Relaxed structures: Cd2Zn2S3Se

In Cd2Zn2S3Se, every Cd atom was replaced by Be, Mg or Hg. Each began in the structure of Cd2Zn2S3Se, and the atoms and the lattice relaxed within its symmetry.

Mg2Zn2S3Se (P3m1), relaxed in PBEsol (VASP):
{"group": "P3m1", "cell": {"a": 3.924, "c": 12.979}, "sites": [["Mg", "1a", 0, 0, 0.7368], ["Mg", "1b", "1/3", "2/3", 0.0147], ["S", "1b", "1/3", "2/3", 0.2033], ["S", "1b", "1/3", "2/3", 0.6715], ["S", "1c", "2/3", "1/3", 0.4381], ["Se", "1a", 0, 0, 0.9339], ["Zn", "1b", "1/3", "2/3", 0.4926], ["Zn", "1c", "2/3", "1/3", 0.259]]}

Hg2Zn2S3Se (P3m1), held on the lattice of Cd2Zn2S3Se, relaxed in PBEsol (VASP):
{"group": "P3m1", "cell": {"a": 3.977, "c": 13.253}, "sites": [["Hg", "1a", 0, 0, 0.7357], ["Hg", "1b", "1/3", "2/3", 0.0243], ["S", "1b", "1/3", "2/3", 0.2119], ["S", "1b", "1/3", "2/3", 0.66], ["S", "1c", "2/3", "1/3", 0.4371], ["Se", "1a", 0, 0, 0.9318], ["Zn", "1b", "1/3", "2/3", 0.4868], ["Zn", "1c", "2/3", "1/3", 0.2624]]}
